Nb2Ni5Al (Pmmm)

This crystal was derived from Nb2Ru5Co (Pmmm; itself made from NbRu3 by substitution) by replacing Co by Al, then replacing Ru by Ni.

r2SCAN: meta-GGA DFT (VASP), gave the structure
PBEsol: plane-wave DFT (VASP), relaxed for itself
PET-OMat-S: machine-learned potential, relaxed for itself

Computing times, on virtual CPUs of a shared Intel Xeon server
Method | k-points | One run
r2SCAN (VASP) | 10×11×5 | not given
r2SCAN (GPAW) | 10×11×5 | 5.7 min on 8 CPUs
PBEsol (VASP) | 10×11×5 | not given
PET-OMat-S | n/a | under 1 s on 1 CPU
One run is the wall time to compute the 8-atom cell from scratch, at fixed geometry with those k-points, plus any analysis of its bands, orbitals and charges, which differs between methods.

A machine-learned potential finds that this structure, once disturbed, distorts and gains at least 28 meV per atom. The properties listed below are for a state with no moment on Ni. The density of states is a broadened average over interpolated bands, and can be 20% or more from the value at the Fermi level itself.

{"space_group": "Pmmm (No. 47)", "abc_angstrom": [3.299, 3.937, 7.888], "angles": [90, 90, 90], "sites": [["Al", "1e", 0, 0.5, 0], ["Nb", "2q", 0, 0, 0.2591], ["Ni", "2t", 0.5, 0.5, 0.2624], ["Ni", "1b", 0.5, 0, 0], ["Ni", "1g", 0, 0.5, 0.5], ["Ni", "1d", 0.5, 0, 0.5]]}

Formation energy (eV/atom): r2SCAN gives −0.153, PBEsol gives −0.182, PET-OMat-S gives −0.172
Volume per atom (Å³): r2SCAN gives 12.81, PBEsol gives 12.65, PET-OMat-S gives 13.06
Bulk modulus (GPa): PET-OMat-S gives 182
Density of states at E_F (states/eV per atom): r2SCAN gives 1.08, PBEsol gives 1.20

It has no band gap in r2SCAN, and the states at the Fermi level are mainly Ni d and Nb d.

At 0 K, PET-OMat-S finds no imaginary vibration in a supercell of 32 atoms.